Crystal record: NaRuO3 (P21/m)

NaRuO3 was built from LiRuO3 (P21/m) by replacing Li by Na.

How was it computed?
r2SCAN: meta-GGA DFT (our DFT code), gave the structure
PBEsol: plane-wave DFT (our DFT code), relaxed for itself
PBEsol+SOC: plane-wave DFT (VASP), at the r2SCAN geometry

Computing times, on virtual CPUs of a shared AMD EPYC server
Method | k-points | One run
r2SCAN (our DFT code) | 6×11×5 | 1.7 min on 1 CPU
r2SCAN (VASP) | 6×11×5 | not given
PBEsol (our DFT code) | 6×11×5 | 55 s on 1 CPU
PBEsol+SOC (VASP) | 6×11×5 | not given
HSE06 (our DFT code) | 6×10×5 | 67 s on 8 CPUs
PBEsol+DMFT (w2dynamics) | 12×6×6 | not given
One run is the wall time to compute the 10-atom cell from scratch, at fixed geometry with those k-points, plus any analysis of its bands, orbitals and charges, which differs between methods. DMFT's k-points and times are for primitive cells, which can have fewer atoms, and one run covers its bands and all the iterations of its loop.

An atom moved by 1.3 Å as the cell relaxed, so its bonds may not be those that it was built with. The cell's proportions changed by 43% as it relaxed. r2SCAN tends to overstate a metal's moments. r2SCAN often misses the gap of magnetic compounds like this one. Bulk NaRuO3 was computed with parallel spins. At its relaxed geometry under PBEsol, the lower of two antiparallel starts ends within 15 meV per magnetic atom, so the true order is left open. A review of the runs doubts the spin moment per atom and formation energy from PBEsol (CP2K), as the run may have ended in a false, metastable or unconverged electronic or spin state.

Where are the atoms?
{"space_group": "P21/m (No. 11)", "abc_angstrom": [6.235, 3, 6.542], "angles": [90, 104.81, 90], "sites": [["Na", "2e", 0.3151, 0.25, 0.253], ["O", "2e", 0.7538, 0.25, 0.0323], ["O", "2e", 0.3583, 0.25, 0.6398], ["O", "2e", 0.0442, 0.75, 0.3559], ["Ru", "2e", 0.8223, 0.25, 0.3065]]}

What does the calculation predict?
Property | r2SCAN | PBEsol | PBEsol+SOC
Formation energy (eV/atom) | −1.329 | −1.218 | n/a
Spin moment per atom (μB) | 0.20 | 0.19 | 0.20
Volume per atom (Å³) | 11.83 | 11.87 | n/a
Bulk modulus (GPa) | n/a | 72 | n/a

It has no band gap in r2SCAN, and the states at the Fermi level are mainly Ru d and O p. Local-orbital PBEsol in the program CP2K disagrees on the spin moment per atom, giving 0.00 μB. Dynamical mean-field theory (PBEsol+DMFT in w2dynamics; U = 4.8 eV and J = 0.62 eV on Ru d; a static U of 8 eV on O p) describes the paramagnet at 600 K. Such results depend on U and J, and some true Mott insulators stay metals. The paramagnet is a metal whose quasiparticles are damped, so its mass enhancement is rough. It has a mass enhancement of 1.7 and unscreened d moments of up to 0.7 μB.

What is known of its stability?
At 0 K, PBEsol finds no imaginary vibration at the zone centre.